Computed properties of BaZrWN4 (P21/m)

The starting structure is a calculated one from the Alexandria database (agm005055440).

We optimised the atoms and lattice with plane-wave HSE06 in our DFT code, keeping the symmetry. For comparison we relaxed it with r2SCAN (our DFT code), r2SCAN+SOC (our DFT code) and the machine-learned potential PET-OMAD-S.

Computing times, on virtual CPUs of a shared AMD EPYC server
Method | k-points | One run
HSE06 (our DFT code) | 4×4×4 | 1.8 min on 2 CPUs
HSE06 (VASP) | 3×3×3 | not given
r2SCAN (our DFT code) | 4×4×4 | 65 s on 1 CPU
mTASK (VASP) | 4×4×4 | not given
r2SCAN+SOC (our DFT code) | 4×4×4 | 71 s on 2 CPUs
HSE12s (VASP) | 3×3×3 | not given
PET-OMAD-S | n/a | under 1 s on 1 CPU
One run is the wall time to compute the 14-atom cell from scratch, at fixed geometry with those k-points, plus any analysis of its bands, orbitals and charges, which differs between methods. Semilocal runs correct the energies, forces and stresses of HSE06 (VASP) and HSE12s (VASP) for a coarse k-mesh, and a single run's time leaves them out.

The crystal is monoclinic (P21/m). Its primitive cell in POSCAR format:
BaZrWN4
1.0
5.7702 0 -0.0031
0 5.9077 0
-2.2909 0 6.9955
N Zr Ba W
8 2 2 2
Direct
0.0028 0.25 0.0778
0.9972 0.75 0.9222
0.979 0.25 0.6954
0.021 0.75 0.3046
0.4509 0.5134 0.1747
0.5491 0.4866 0.8253
0.5491 0.0134 0.8253
0.4509 0.9866 0.1747
0.3203 0.25 0.9658
0.6797 0.75 0.0342
0.2215 0.25 0.4375
0.7785 0.75 0.5625
0.7776 0.25 0.8482
0.2224 0.75 0.1518

Zr has 6 N at 2.15 to 2.37 Å; W has 4 N at 1.78 to 1.89 Å.

Property | HSE06 | r2SCAN | r2SCAN+SOC | PET-OMAD-S
Band gap (eV) | 2.86 | 2.20 | 2.20 | n/a
Formation energy (eV/atom) | −0.975 | −1.146 | −1.139 | −1.045
Volume per atom (Å³) | 17.03 | 17.06 | 17.05 | 16.72
Harmonic-mean electron mass (m_e) | n/a | 1.073 | 1.079 | n/a
Highest TO phonon at Γ (cm⁻¹) | n/a | n/a | n/a | 957

In HSE06 the gap is nearly direct.

At 0 K, PBEsol in our DFT code finds it unstable against strain.